Relaxed structures: MnCu5

Superlattices of MnCu5 and MnNi5 were built with (010) interfaces. Each has n planes of Cu and then n of Ni, and n was varied. Indices refer to the conventional cell of the ordered crystal (Amm2). On the hexagonal axes of the simpler crystal in which Mn and Cu aren't told apart, (010) is of the type {11-20}. Each stands free: its atoms and lattice relaxed, so the two kinds of layer share one in-plane lattice. The two pure crystals are given unstrained, in the same structure.

MnCu5 (Amm2), spin-polarized, not the ground state, relaxed in r2SCAN:
{"group": "Amm2", "cell": {"a": 4.186, "b": 2.622, "c": 13.188}, "sites": [["Cu", "2a", 0, 0, 0.3327], ["Cu", "2a", 0, 0, 0.6716], ["Cu", "2b", 0.5, 0, 0.2222], ["Cu", "2b", 0.5, 0, 0.5596], ["Cu", "2b", 0.5, 0, 0.8873], ["Mn", "2a", 0, 0, 0.0021]]}

Mn2Cu5Ni5 (Pmm2), 1 + 1 superlattice, spin-polarized, not the ground state, relaxed in PBEsol:
{"group": "Pmm2", "cell": {"a": 2.569, "b": 4.072, "c": 12.773}, "sites": [["Cu", "1c", 0.5, 0, 0.1748], ["Cu", "1c", 0.5, 0, 0.8319], ["Cu", "1d", 0.5, 0.5, 0.06], ["Cu", "1d", 0.5, 0.5, 0.3861], ["Cu", "1d", 0.5, 0.5, 0.7192], ["Mn", "1a", 0, 0, 0.0004], ["Mn", "1c", 0.5, 0, 0.5052], ["Ni", "1a", 0, 0, 0.3402], ["Ni", "1a", 0, 0, 0.6671], ["Ni", "1b", 0, 0.5, 0.2233], ["Ni", "1b", 0, 0.5, 0.5535], ["Ni", "1b", 0, 0.5, 0.8893]]}

Mn2Cu5Ni5 (Pmc21), 2 + 2 superlattice, spin-polarized, relaxed in PBEsol:
{"group": "Pmc2_1", "cell": {"a": 4.086, "b": 5.066, "c": 12.881}, "sites": [["Cu", "2a", 0, 0.3693, 0.3285], ["Cu", "2a", 0, 0.3736, 0.6662], ["Cu", "2b", 0.5, 0.3729, 0.4418], ["Cu", "2b", 0.5, 0.3741, 0.7786], ["Cu", "2b", 0.5, 0.3743, 0.1125], ["Mn", "2a", 0, 0.1177, 0.4996], ["Mn", "2a", 0, 0.367, 0.9967], ["Ni", "2a", 0, 0.1208, 0.832], ["Ni", "2a", 0, 0.1214, 0.1642], ["Ni", "2b", 0.5, 0.1159, 0.2761], ["Ni", "2b", 0.5, 0.1223, 0.6103], ["Ni", "2b", 0.5, 0.1235, 0.9423]]}

MnNi5 (Amm2), spin-polarized, relaxed in PBEsol:
{"group": "Amm2", "cell": {"a": 4.024, "b": 2.475, "c": 12.777}, "sites": [["Mn", "2a", 0, 0, 0.0019], ["Ni", "2a", 0, 0, 0.3356], ["Ni", "2a", 0, 0, 0.6693], ["Ni", "2b", 0.5, 0, 0.2228], ["Ni", "2b", 0.5, 0, 0.5572], ["Ni", "2b", 0.5, 0, 0.8887]]}
